Relaxed structures: TaSe2

In TaSe2, one Ta atom in 8 (site 1 of 2) was replaced by Mg, Cu or Ru. All runs used one cell of 24 atoms, in which the atoms and the lattice relaxed.

Mg substituting for Ta (site 1 of 2) in TaSe2 (R3m), 1 in 8, relaxed in r2SCAN+D3(BJ):
{"group": "R3m", "cell": {"a": 7.016, "c": 37.762}, "sites": [["Mg", "3a", 0, 0, 0.9999], ["Se", "3a", 0, 0, 0.29], ["Se", "3a", 0, 0, 0.4553], ["Se", "3a", 0, 0, 0.5455], ["Se", "3a", 0, 0, 0.7092], ["Se", "9b", 0.0061, 0.503, 0.2909], ["Se", "9b", 0.1676, 0.3352, 0.791], ["Se", "9b", 0.1682, 0.3363, 0.8765], ["Se", "9b", 0.1702, 0.3403, 0.0418], ["Ta", "3a", 0, 0, 0.834], ["Ta", "9b", 0, 0.5, 0.9996], ["Ta", "9b", 0.1742, 0.3483, 0.1672]]}

Mg substituting for Ta (site 1 of 2) in TaSe2 (R3m), 1 in 8, relaxed in rVV10:
{"group": "R3m", "cell": {"a": 7.115, "c": 37.997}, "sites": [["Mg", "3a", 0, 0, 0.0001], ["Se", "3a", 0, 0, 0.2901], ["Se", "3a", 0, 0, 0.4542], ["Se", "3a", 0, 0, 0.545], ["Se", "3a", 0, 0, 0.7106], ["Se", "9b", 0.0013, 0.5006, 0.543], ["Se", "9b", 0.0026, 0.5013, 0.4561], ["Se", "9b", 0.0068, 0.5034, 0.291], ["Se", "9b", 0.1695, 0.339, 0.043], ["Ta", "3a", 0, 0, 0.1659], ["Ta", "9b", 0.0116, 0.5058, 0.1662], ["Ta", "9b", 0.1667, 0.3334, 0.3338]]}

Cu substituting for Ta (site 1 of 2) in TaSe2 (R3m), 1 in 8, relaxed in r2SCAN+D3(BJ):
24
Lattice="6.9769 -0.0006 -0.0007 3.488 6.0414 0 -0.0013 4.0283 12.5488" pbc="T T T"
Cu 6.876 0.054 0.02
Ta 1.742 3.019 0.019
Se 1.717 0.99 1.549
Se 3.486 4.054 1.549
Se 5.191 1.027 1.608
Se 6.978 4.023 1.63
Se 3.475 2.018 4.589
Se 6.965 2.005 4.685
Se 5.211 5.043 4.685
Se 8.719 5.043 4.685
Ta 3.477 3.942 6.306
Ta 6.965 4.03 6.315
Ta 5.298 7.096 6.306
Ta 8.631 7.096 6.306
Se 1.749 5.046 7.924
Se 5.205 5.046 7.924
Se 3.477 8.04 7.924
Se 6.963 8.059 8.017
Se 3.488 6.038 10.922
Se 6.974 6.05 10.971
Se 5.175 9.091 11.033
Se 8.709 9.054 10.971
Ta 3.506 4.025 12.539
Ta 5.24 7.029 12.539

Cu substituting for Ta (site 1 of 2) in TaSe2 (R3m), 1 in 8, relaxed in rVV10:
24
Lattice="7.0828 -0.0069 -0.0083 3.5354 6.1235 0 -0.0186 4.0931 12.6407" pbc="T T T"
Cu 6.807 0.149 0.024
Ta 1.793 3.044 0.055
Se 1.731 0.975 1.545
Se 3.554 4.131 1.545
Se 5.195 1.079 1.707
Se 7.102 4.061 1.655
Se 3.522 2.045 4.611
Se 7.069 2.029 4.691
Se 5.287 5.109 4.689
Se 8.845 5.105 4.691
Ta 8.767 7.182 6.349
Ta 3.53 4.01 6.35
Ta 7.064 4.083 6.356
Ta 5.36 7.179 6.35
Se 1.772 5.111 8.006
Se 5.284 5.11 8.006
Se 3.528 8.152 8.006
Se 7.06 8.167 8.084
Se 3.538 6.119 10.973
Se 7.08 6.163 10.985
Se 8.806 9.152 10.985
Se 5.204 9.239 11.159
Ta 5.345 7.086 12.603
Ta 7.139 10.193 12.603

Ru substituting for Ta (site 1 of 2) in TaSe2 (R3m), 1 in 8, relaxed in r2SCAN+D3(BJ):
24
Lattice="6.9302 0.0004 0.0054 3.4655 5.9824 0.0108 0.01 4.0046 12.6755" pbc="T T T"
Ta 8.508 2.801 0.018
Se 5.358 0.972 1.364
Se 6.894 3.978 1.634
Se 3.429 4.07 1.603
Se 1.85 1.016 1.774
Se 3.425 1.994 4.748
Se 6.893 2.014 4.658
Se 5.175 4.982 4.699
Se 8.598 4.984 4.703
Ta 6.881 3.957 6.367
Ta 3.427 4.056 6.353
Ta 5.069 6.962 6.362
Ta 8.709 6.972 6.356
Se 1.67 4.987 8.004
Se 5.164 4.978 8.021
Se 6.891 7.968 7.955
Se 3.419 7.987 8.054
Se 5.329 8.983 10.899
Se 3.44 6.024 11.038
Se 6.906 5.932 11.072
Se 8.835 9.029 11.315
Ru 0.399 4.012 12.666
Ta 3.345 4.011 12.667
Ta 5.05 7.197 12.657

Ru substituting for Ta (site 1 of 2) in TaSe2 (R3m), 1 in 8, relaxed in rVV10:
24
Lattice="7.0263 0.0023 -0.0014 3.5151 6.0692 0.0122 -0.0011 4.0721 12.7584" pbc="T T T"
Ta 8.614 2.837 0.005
Se 5.426 0.995 1.384
Se 3.48 4.132 1.643
Se 7 4.038 1.663
Se 1.879 1.037 1.811
Se 3.466 2.029 4.739
Se 6.989 2.043 4.672
Se 5.237 5.063 4.699
Se 8.719 5.061 4.723
Ta 6.951 4.022 6.407
Ta 3.494 4.091 6.396
Ta 5.167 7.064 6.406
Ta 8.801 7.099 6.394
Se 6.985 8.086 8.047
Se 1.697 5.062 8.064
Se 5.227 5.056 8.106
Se 3.469 8.098 8.122
Se 5.394 9.123 10.936
Se 6.99 6.032 11.106
Se 3.483 6.125 11.083
Se 8.939 9.169 11.363
Ru 0.397 4.082 12.746
Ta 3.363 4.082 12.744
Ta 5.097 7.324 12.739
